Computed properties of ZrTiCr2N4 (P2/m)

ZrTiCr2N4 was modelled from HfTiV2N4 (P2/m; itself made from TiN by substitution) by replacing V by Cr, then replacing Hf by Zr.

How was it computed?
VASP relaxed the cell in PBEsol, with PBE PAW potentials (N, Ti_sv, Cr_pv, Zr_sv), a 520 eV cutoff, Gaussian smearing of 0.1 eV. A copy was also relaxed with the machine-learned potential MACE-MPA-0.

Computing times, on virtual CPUs of a shared server
Method | k-points | One run
PBEsol (VASP) | 8×11×7 | 3.6 min on 8 CPUs
r2SCAN (VASP) | 8×11×7 | 8.3 min on 8 CPUs
MACE-MPA-0 | n/a | under 1 s on 1 CPU
One run is the wall time to compute the 8-atom cell from scratch, at fixed geometry with those k-points, plus any analysis of its bands, orbitals and charges, which differs between methods.

The density of states is a broadened average over interpolated bands, and can be 20% or more from the value at the Fermi level itself. The spins were started parallel, and another order may lie lower.

Where are the atoms?
The crystal is monoclinic (P2/m). Its primitive cell in JSON:
{"lattice_angstrom": [[4.997, 0.0, -0.0829], [0.0, 3.0648, 0.0], [-1.7907, 0.0, 4.9863]], "species": ["N", "N", "N", "N", "Ti", "Cr", "Cr", "Zr"], "fractional": [[0.7639, 0.0, 0.2458], [0.2361, 0.0, 0.7542], [0.23, 0.5, 0.2343], [0.77, 0.5, 0.7657], [0.5, 0.5, 0.0], [0.0, 0.0, 0.0], [0.0, 0.5, 0.5], [0.5, 0.0, 0.5]]}

What does the calculation predict?
Formation energy (eV/atom): PBEsol gives −1.236, MACE-MPA-0 gives −1.019
Spin moment per atom (μB): PBEsol gives 0.51
Volume per atom (Å³): PBEsol gives 9.49, MACE-MPA-0 gives 9.69
Bulk modulus (GPa): MACE-MPA-0 gives 222
Density of states at E_F (states/eV per atom): PBEsol gives 0.26

It has no band gap in PBEsol, and the states at the Fermi level are mainly Cr d and Ti d.

What is known of its stability?
At 0 K, MACE-MPA-0 finds it unstable, with imaginary vibration in a supercell of 64 atoms (down to 64i cm⁻¹).